Relaxed structures: Hf3S5Se

In Hf3S5Se, one S atom in 20 (site 5 of 5) was replaced by P, Sb or Te. All runs used one cell of 36 atoms, in which the atoms and the lattice relaxed.

P substituting for S (site 5 of 5) in Hf3S5Se (P3m1), 1 in 20, spin-polarized, relaxed in PBE+D3(BJ) (VASP):
{"group": "P3m1", "cell": {"a": 7.234, "c": 17.294}, "sites": [["Hf", "1b", "1/3", "2/3", 0.337], ["Hf", "1b", "1/3", "2/3", 0.6666], ["Hf", "1b", "1/3", "2/3", 0.9908], ["Hf", "3d", 0.3299, 0.165, "2/3"], ["Hf", "3d", 0.3333, 0.1667, 0.3367], ["Hf", "3d", 0.3334, 0.1667, 0.9926], ["P", "1a", 0, 0, 0.754], ["S", "1a", 0, 0, 0.4198], ["S", "1c", "2/3", "1/3", 0.2527], ["S", "1c", "2/3", "1/3", 0.5832], ["S", "1c", "2/3", "1/3", 0.911], ["S", "3d", 0.0015, 0.5007, 0.75], ["S", "3d", 0.1654, 0.3309, 0.9101], ["S", "3d", 0.1668, 0.3337, 0.253], ["S", "3d", 0.1674, 0.3349, 0.5821], ["S", "3d", 0.5002, 0.0003, 0.42], ["Se", "1a", 0, 0, 0.0883], ["Se", "3d", 0.0018, 0.5009, 0.0875]]}

Sb substituting for S (site 5 of 5) in Hf3S5Se (P3m1), 1 in 20, spin-polarized, relaxed in PBE+D3(BJ) (VASP):
{"group": "P3m1", "cell": {"a": 7.234, "c": 17.685}, "sites": [["Hf", "1b", "1/3", "2/3", 0.3353], ["Hf", "1b", "1/3", "2/3", 0.6644], ["Hf", "1b", "1/3", "2/3", 0.9956], ["Hf", "3d", 0.3333, 0.1666, 0.3354], ["Hf", "3d", 0.3345, 0.1672, 0.9984], ["Hf", "3d", 0.3373, 0.1686, 0.6574], ["S", "1a", 0, 0, 0.4172], ["S", "1c", "2/3", "1/3", 0.2537], ["S", "1c", "2/3", "1/3", 0.5767], ["S", "1c", "2/3", "1/3", 0.9169], ["S", "3d", 0.0004, 0.5002, 0.417], ["S", "3d", 0.1655, 0.331, 0.9169], ["S", "3d", 0.1665, 0.3331, 0.2536], ["S", "3d", 0.168, 0.3361, 0.5793], ["S", "3d", 0.5009, 0.0018, 0.7438], ["Sb", "1a", 0, 0, 0.7722], ["Se", "1a", 0, 0, 0.0908], ["Se", "3d", 0.0021, 0.5011, 0.0906]]}

Te substituting for S (site 5 of 5) in Hf3S5Se (P3m1), 1 in 20, relaxed in PBE+D3(BJ) (VASP):
{"group": "P3m1", "cell": {"a": 7.268, "c": 17.683}, "sites": [["Hf", "1b", "1/3", "2/3", 0.3357], ["Hf", "1b", "1/3", "2/3", 0.6612], ["Hf", "1b", "1/3", "2/3", 0.9988], ["Hf", "3d", 0.3333, 0.1666, 0.3358], ["Hf", "3d", 0.334, 0.167, 0.9984], ["Hf", "3d", 0.3384, 0.1692, 0.6581], ["S", "1a", 0, 0, 0.417], ["S", "1c", "2/3", "1/3", 0.2545], ["S", "1c", "2/3", "1/3", 0.5771], ["S", "1c", "2/3", "1/3", 0.9176], ["S", "3d", 0.0002, 0.5001, 0.417], ["S", "3d", 0.0003, 0.5002, 0.7411], ["S", "3d", 0.1659, 0.3318, 0.579], ["S", "3d", 0.1666, 0.3333, 0.2544], ["S", "3d", 0.1672, 0.3344, 0.9187], ["Se", "1a", 0, 0, 0.0907], ["Se", "3d", 0.5003, 0.0005, 0.0912], ["Te", "1a", 0, 0, 0.7661]]}
